Relaxed structures: YSc3O6

In YSc3O6, every Y atom was replaced by La, Lu or Bi. Each began in the structure of YSc3O6, and the atoms and the lattice relaxed within its symmetry.

YSc3O6 (R-3), relaxed in HSE06 (VASP):
{"group": "R-3", "cell": {"a": 5.539, "c": 14.869}, "sites": [["O", "18f", 0.0026, 0.2935, 0.4064], ["Sc", "3b", 0, 0, 0.5], ["Sc", "6c", 0, 0, 0.3021], ["Y", "3a", 0, 0, 0]]}

YSc3O6 (R-3), relaxed in LDA (GPAW):
{"group": "R-3", "cell": {"a": 5.463, "c": 14.547}, "sites": [["O", "18f", 0.0029, 0.7094, 0.4066], ["Sc", "3b", 0, 0, 0.5], ["Sc", "6c", 0, 0, 0.3012], ["Y", "3a", 0, 0, 0]]}

YSc3O6 (R-3), relaxed in rSCAN (VASP):
{"group": "R-3", "cell": {"a": 5.545, "c": 14.821}, "sites": [["O", "18f", 0.003, 0.2941, 0.4067], ["Sc", "3b", 0, 0, 0.5], ["Sc", "6c", 0, 0, 0.3014], ["Y", "3a", 0, 0, 0]]}

LaSc3O6 (R-3), relaxed in HSE06 (VASP):
{"group": "R-3", "cell": {"a": 5.686, "c": 14.988}, "sites": [["La", "3a", 0, 0, 0], ["O", "18f", 0.0231, 0.2973, 0.4074], ["Sc", "3b", 0, 0, 0.5], ["Sc", "6c", 0, 0, 0.3034]]}

LaSc3O6 (R-3), relaxed in PBEsol (VASP):
{"group": "R-3", "cell": {"a": 5.668, "c": 14.864}, "sites": [["La", "3a", 0, 0, 0], ["O", "18f", 0.0226, 0.7253, 0.4075], ["Sc", "3b", 0, 0, 0.5], ["Sc", "6c", 0, 0, 0.3025]]}

LuSc3O6 (R-3), relaxed in HSE06 (VASP):
{"group": "R-3", "cell": {"a": 5.504, "c": 14.866}, "sites": [["Lu", "3a", 0, 0, 0], ["O", "18f", 0.0015, 0.7072, 0.5937], ["Sc", "3b", 0, 0, 0.5], ["Sc", "6c", 0, 0, 0.3018]]}

LuSc3O6 (R-3), relaxed in PBEsol (VASP):
{"group": "R-3", "cell": {"a": 5.479, "c": 14.751}, "sites": [["Lu", "3a", 0, 0, 0], ["O", "18f", 0.0031, 0.2957, 0.5935], ["Sc", "3b", 0, 0, 0.5], ["Sc", "6c", 0, 0, 0.301]]}

LuSc3O6 (R-3), relaxed in r2SCAN (VASP):
{"group": "R-3", "cell": {"a": 5.509, "c": 14.833}, "sites": [["Lu", "3a", 0, 0, 0], ["O", "18f", 0.003, 0.2959, 0.5935], ["Sc", "3b", 0, 0, 0.5], ["Sc", "6c", 0, 0, 0.301]]}

BiSc3O6 (R-3), relaxed in HSE06 (VASP):
{"group": "R-3", "cell": {"a": 5.615, "c": 15.093}, "sites": [["Bi", "3a", 0, 0, 0], ["O", "18f", 0.0188, 0.2964, 0.4075], ["Sc", "3b", 0, 0, 0.5], ["Sc", "6c", 0, 0, 0.3044]]}

BiSc3O6 (R-3), relaxed in PBEsol (VASP):
{"group": "R-3", "cell": {"a": 5.602, "c": 15.019}, "sites": [["Bi", "3a", 0, 0, 0], ["O", "18f", 0.02, 0.7232, 0.4079], ["Sc", "3b", 0, 0, 0.5], ["Sc", "6c", 0, 0, 0.3041]]}

BiSc3O6 (R-3), relaxed in r2SCAN (VASP):
{"group": "R-3", "cell": {"a": 5.631, "c": 15.084}, "sites": [["Bi", "3a", 0, 0, 0], ["O", "18f", 0.0193, 0.7225, 0.4078], ["Sc", "3b", 0, 0, 0.5], ["Sc", "6c", 0, 0, 0.3039]]}

BiSc3O6 (R-3), relaxed in LDA (GPAW):
{"group": "R-3", "cell": {"a": 5.544, "c": 14.802}, "sites": [["Bi", "3a", 0, 0, 0], ["O", "18f", 0.0208, 0.7239, 0.4079], ["Sc", "3b", 0, 0, 0.5], ["Sc", "6c", 0, 0, 0.3039]]}

BiSc3O6 (R-3), relaxed in rSCAN (VASP):
{"group": "R-3", "cell": {"a": 5.619, "c": 15.041}, "sites": [["Bi", "3a", 0, 0, 0], ["O", "18f", 0.019, 0.2969, 0.4078], ["Sc", "3b", 0, 0, 0.5], ["Sc", "6c", 0, 0, 0.3035]]}

BiSc3O6 (R-3), held on the lattice of YSc3O6, relaxed in HSE06 (VASP):
{"group": "R-3", "cell": {"a": 5.539, "c": 14.868}, "sites": [["Bi", "3a", 0, 0, 0], ["O", "18f", 0.0182, 0.2976, 0.4085], ["Sc", "3b", 0, 0, 0.5], ["Sc", "6c", 0, 0, 0.3032]]}

BiSc3O6 (R-3), held on the lattice of YSc3O6, relaxed in PBEsol (VASP):
{"group": "R-3", "cell": {"a": 5.524, "c": 14.761}, "sites": [["Bi", "3a", 0, 0, 0], ["O", "18f", 0.0191, 0.2981, 0.409], ["Sc", "3b", 0, 0, 0.5], ["Sc", "6c", 0, 0, 0.3028]]}

BiSc3O6 (R-3), held on the lattice of YSc3O6, relaxed in r2SCAN (VASP):
{"group": "R-3", "cell": {"a": 5.556, "c": 14.852}, "sites": [["Bi", "3a", 0, 0, 0], ["O", "18f", 0.0186, 0.2981, 0.4089], ["Sc", "3b", 0, 0, 0.5], ["Sc", "6c", 0, 0, 0.3028]]}
